Relaxed structures: In4NAs3

In In4NAs3, every In atom was replaced by Al or Ga. Each began in the structure of In4NAs3, and the atoms and the lattice relaxed within its symmetry.

Al4NAs3 (Cmmm), unstable to distortion according to a learned potential, relaxed in PBE (VASP):
{"group": "Cmmm", "cell": {"a": 7.221, "b": 10.044, "c": 3.589}, "sites": [["Al", "4g", 0.24, 0, 0], ["Al", "4j", 0, 0.1974, 0.5], ["As", "2c", 0, 0.5, 0.5], ["As", "4e", 0.25, 0.25, 0], ["N", "2d", 0, 0, 0.5]]}

Ga4NAs3 (Cmmm), unstable to distortion according to a learned potential, relaxed in PBE (VASP):
{"group": "Cmmm", "cell": {"a": 7.341, "b": 10.448, "c": 3.629}, "sites": [["As", "2c", 0, 0.5, 0.5], ["As", "4e", 0.25, 0.25, 0], ["Ga", "4g", 0.2313, 0, 0], ["Ga", "4j", 0, 0.2021, 0.5], ["N", "2d", 0, 0, 0.5]]}

Ga4NAs3 (Cmmm), held on the lattice of In4NAs3, relaxed in PBE (VASP):
{"group": "Cmmm", "cell": {"a": 8.079, "b": 11.019, "c": 3.793}, "sites": [["As", "2c", 0, 0.5, 0.5], ["As", "4e", 0.25, 0.25, 0], ["Ga", "4g", 0.2318, 0.5, 0], ["Ga", "4j", 0, 0.1773, 0.5], ["N", "2d", 0, 0, 0.5]]}
